Relaxed structures: YZnGa5

In YZnGa5, one Ga atom in 20 (11-fold site) was replaced by In or Sn. All runs used one cell of 28 atoms, in which the atoms and the lattice relaxed.

YZnGa5 (P4/mmm), relaxed in r2SCAN:
{"group": "P4/mmm", "cell": {"a": 4.412, "c": 6.78}, "sites": [["Ga", "1c", 0.5, 0.5, 0], ["Ga", "4i", 0, 0.5, 0.2986], ["Y", "1a", 0, 0, 0], ["Zn", "1b", 0, 0, 0.5]]}

YZnGa5 (P4/mmm), relaxed in PBEsol:
{"group": "P4/mmm", "cell": {"a": 4.364, "c": 6.777}, "sites": [["Ga", "1c", 0.5, 0.5, 0], ["Ga", "4i", 0, 0.5, 0.2975], ["Y", "1a", 0, 0, 0], ["Zn", "1b", 0, 0, 0.5]]}

YZnGa5 (P4/mmm), relaxed in HISS:
{"group": "P4/mmm", "cell": {"a": 4.425, "c": 6.783}, "sites": [["Ga", "1c", 0.5, 0.5, 0], ["Ga", "4i", 0, 0.5, 0.298], ["Y", "1a", 0, 0, 0], ["Zn", "1b", 0, 0, 0.5]]}

YZnGa5 (P4/mmm), relaxed in HSE06:
{"group": "P4/mmm", "cell": {"a": 4.443, "c": 6.821}, "sites": [["Ga", "1c", 0.5, 0.5, 0], ["Ga", "4i", 0, 0.5, 0.2973], ["Y", "1a", 0, 0, 0], ["Zn", "1b", 0, 0, 0.5]]}

In substituting for Ga (11-fold site) in YZnGa5 (P4/mmm), 1 in 20, relaxed in r2SCAN:
28
Lattice="0 8.9396 0 -8.7401 0 0 -4.37 4.4698 6.8534" pbc="T T T"
Y -4.37 4.466 0.047
Y -4.37 8.943 0.047
Ga -4.37 2.235 2.028
In -8.74 2.235 2.052
Ga -6.574 4.639 2.063
Ga -2.166 4.639 2.063
Ga -8.74 6.705 2.081
Ga -4.37 6.705 2.088
Ga -6.574 8.77 2.063
Ga -2.166 8.77 2.063
Zn -4.37 4.446 3.41
Zn -4.37 8.963 3.41
Zn -8.74 4.527 3.511
Zn -8.74 8.882 3.511
Ga -10.933 4.466 4.817
Ga -6.547 4.466 4.817
Ga -4.37 6.705 4.809
Ga -10.933 8.944 4.817
Ga -6.547 8.944 4.817
Ga -4.37 11.174 4.771
Ga -8.74 6.705 4.863
Ga -8.74 11.174 4.884
Ga -10.93 6.705 6.715
Ga -6.55 6.705 6.715
Y -4.37 9.006 6.834
Ga -10.906 11.174 6.761
Ga -6.574 11.174 6.761
Y -4.37 13.343 6.834

In substituting for Ga (11-fold site) in YZnGa5 (P4/mmm), 1 in 20, relaxed in PBEsol:
28
Lattice="0 8.8448 0 -8.6769 0 0 -4.3385 4.4224 6.8257" pbc="T T T"
Y -4.338 4.419 0.032
Y -4.338 8.848 0.032
In -8.677 2.211 2.042
Ga -4.338 2.211 2.009
Ga -6.525 4.558 2.037
Ga -2.152 4.558 2.037
Ga -8.677 6.634 2.045
Ga -6.525 8.709 2.037
Ga -2.152 8.709 2.037
Ga -4.338 6.634 2.055
Zn -4.338 4.405 3.394
Zn -4.338 8.862 3.394
Zn -8.677 4.483 3.491
Zn -8.677 8.784 3.491
Ga -10.854 4.423 4.8
Ga -6.5 4.423 4.8
Ga -8.677 6.634 4.846
Ga -4.338 6.634 4.79
Ga -10.854 8.844 4.8
Ga -6.5 8.844 4.8
Ga -4.338 11.056 4.757
Ga -8.677 11.056 4.866
Ga -10.844 6.634 6.744
Ga -6.51 6.634 6.744
Y -4.338 8.902 6.793
Ga -10.832 11.056 6.772
Ga -6.522 11.056 6.772
Y -4.338 13.21 6.793

In substituting for Ga (11-fold site) in YZnGa5 (P4/mmm), 1 in 20, relaxed in HISS:
28
Lattice="0 8.9649 0 -8.7657 0 0 -4.3828 4.4825 6.8522" pbc="T T T"
Y -4.383 4.482 0.039
Y -4.383 8.966 0.039
In -8.766 2.241 2.05
Ga -4.383 2.241 2.021
Ga -6.592 4.637 2.055
Ga -2.174 4.637 2.055
Ga -8.766 6.724 2.068
Ga -4.383 6.724 2.077
Ga -6.592 8.81 2.055
Ga -2.174 8.81 2.055
Zn -4.383 4.46 3.409
Zn -4.383 8.988 3.409
Zn -8.766 4.537 3.503
Zn -8.766 8.91 3.503
Ga -10.965 4.485 4.818
Ga -6.567 4.485 4.818
Ga -4.383 6.724 4.811
Ga -10.965 8.963 4.818
Ga -6.567 8.963 4.818
Ga -4.383 11.206 4.776
Ga -8.766 6.724 4.862
Ga -8.766 11.206 4.882
Ga -10.958 6.724 6.746
Ga -6.573 6.724 6.746
Y -4.383 9.029 6.83
Ga -10.941 11.206 6.771
Ga -6.59 11.206 6.771
Y -4.383 13.384 6.83

In substituting for Ga (11-fold site) in YZnGa5 (P4/mmm), 1 in 20, relaxed in HSE06:
28
Lattice="0 8.9976 0 -8.8105 0 0 -4.4053 4.4988 6.8869" pbc="T T T"
Y -4.405 4.498 0.032
Y -4.405 8.999 0.032
Ga -4.405 2.249 2.025
In -8.811 2.249 2.058
Ga -6.624 4.636 2.056
Ga -2.186 4.636 2.056
Ga -8.811 6.748 2.068
Ga -4.405 6.748 2.077
Ga -6.624 8.86 2.056
Ga -2.186 8.86 2.056
Zn -4.405 4.48 3.426
Zn -4.405 9.016 3.426
Zn -8.811 4.557 3.52
Zn -8.811 8.94 3.52
Ga -11.021 4.493 4.846
Ga -6.6 4.493 4.846
Ga -4.405 6.748 4.837
Ga -11.021 9.004 4.846
Ga -6.6 9.004 4.846
Ga -4.405 11.247 4.802
Ga -8.811 6.748 4.888
Ga -8.811 11.247 4.909
Ga -11.012 6.748 6.794
Ga -6.609 6.748 6.794
Ga -10.998 11.247 6.831
Ga -6.623 11.247 6.831
Y -4.405 9.06 6.859
Y -4.405 13.434 6.859

Sn substituting for Ga (11-fold site) in YZnGa5 (P4/mmm), 1 in 20, relaxed in r2SCAN:
28
Lattice="0 8.9385 0 -8.78 0 0 -4.39 4.4692 6.8551" pbc="T T T"
Y -4.39 4.462 0.046
Y -4.39 8.945 0.046
Ga -4.39 2.235 2.045
Sn -8.78 2.235 2.069
Ga -6.6 4.538 2.07
Ga -2.18 4.538 2.07
Ga -8.78 6.704 2.063
Ga -4.39 6.704 2.08
Ga -6.6 8.87 2.07
Ga -2.18 8.87 2.07
Zn -4.39 4.459 3.42
Zn -4.39 8.948 3.42
Zn -8.78 4.567 3.516
Zn -8.78 8.841 3.516
Ga -10.978 4.415 4.81
Ga -6.582 4.415 4.81
Ga -4.39 6.704 4.796
Ga -10.978 8.992 4.81
Ga -6.582 8.992 4.81
Ga -4.39 11.173 4.775
Ga -8.78 6.704 4.859
Ga -8.78 11.173 4.892
Ga -10.966 6.704 6.63
Ga -6.594 6.704 6.63
Y -4.39 8.989 6.831
Ga -10.966 11.173 6.849
Ga -6.594 11.173 6.849
Y -4.39 13.357 6.831

Sn substituting for Ga (11-fold site) in YZnGa5 (P4/mmm), 1 in 20, relaxed in PBEsol:
28
Lattice="0 8.8649 0 -8.6975 0 0 -4.3488 4.4324 6.8233" pbc="T T T"
Y -4.349 4.431 0.032
Y -4.349 8.867 0.032
Ga -4.349 2.216 2.019
Ga -6.537 4.518 2.04
Ga -2.161 4.518 2.04
Ga -8.698 6.649 2.032
Ga -6.537 8.779 2.04
Ga -2.161 8.779 2.04
Sn -8.698 2.216 2.053
Ga -4.349 6.649 2.052
Zn -4.349 4.424 3.4
Zn -4.349 8.874 3.4
Zn -8.698 4.529 3.496
Zn -8.698 8.768 3.496
Ga -10.877 4.4 4.795
Ga -6.518 4.4 4.795
Ga -8.698 6.649 4.849
Ga -4.349 6.649 4.784
Ga -10.877 8.897 4.795
Ga -6.518 8.897 4.795
Ga -4.349 11.081 4.754
Ga -8.698 11.081 4.869
Ga -10.857 6.649 6.691
Ga -6.538 6.649 6.691
Y -4.349 8.912 6.788
Ga -10.868 11.081 6.802
Ga -6.528 11.081 6.802
Y -4.349 13.251 6.788

Sn substituting for Ga (11-fold site) in YZnGa5 (P4/mmm), 1 in 20, relaxed in HISS:
28
Lattice="0 8.9553 0 -8.8169 0 0 -4.4084 4.4776 6.8483" pbc="T T T"
Y -4.408 4.473 0.035
Ga -6.609 6.716 0.006
Ga -2.208 6.716 0.006
Y -4.408 8.96 0.035
Ga -4.408 2.239 2.039
Ga -8.817 6.716 2.049
Sn -8.817 2.239 2.062
Ga -6.625 4.523 2.06
Ga -2.192 4.523 2.06
Ga -4.408 6.716 2.065
Ga -6.625 8.91 2.06
Ga -2.192 8.91 2.06
Zn -4.408 4.473 3.417
Zn -4.408 8.96 3.417
Zn -8.817 4.572 3.502
Zn -8.817 8.861 3.502
Ga -11.023 4.417 4.806
Ga -6.611 4.417 4.806
Ga -4.408 6.716 4.799
Ga -11.023 9.016 4.806
Ga -6.611 9.016 4.806
Ga -4.408 11.194 4.774
Ga -8.817 6.716 4.854
Ga -8.817 11.194 4.88
Ga -11.008 6.716 6.663
Ga -6.626 6.716 6.663
Y -4.408 9.001 6.823
Y -4.408 13.388 6.823

Sn substituting for Ga (11-fold site) in YZnGa5 (P4/mmm), 1 in 20, relaxed in HSE06:
28
Lattice="0 8.992 0 -8.8553 0 0 -4.4276 4.496 6.8827" pbc="T T T"
Y -4.428 4.493 0.031
Ga -6.638 6.744 0.012
Ga -2.217 6.744 0.012
Y -4.428 8.995 0.031
Ga -4.428 2.248 2.042
Ga -8.855 6.744 2.049
Sn -8.855 2.248 2.068
Ga -6.654 4.537 2.061
Ga -2.202 4.537 2.061
Ga -4.428 6.744 2.066
Ga -6.654 8.951 2.061
Ga -2.202 8.951 2.061
Zn -4.428 4.494 3.433
Zn -4.428 8.994 3.433
Zn -8.855 4.594 3.52
Zn -8.855 8.894 3.52
Ga -11.071 4.432 4.833
Ga -6.639 4.432 4.833
Ga -4.428 6.744 4.828
Ga -11.071 9.056 4.833
Ga -6.639 9.056 4.833
Ga -4.428 11.24 4.797
Ga -8.855 6.744 4.886
Ga -8.855 11.24 4.906
Ga -11.055 6.744 6.721
Ga -6.656 6.744 6.721
Y -4.428 9.038 6.85
Y -4.428 13.442 6.85
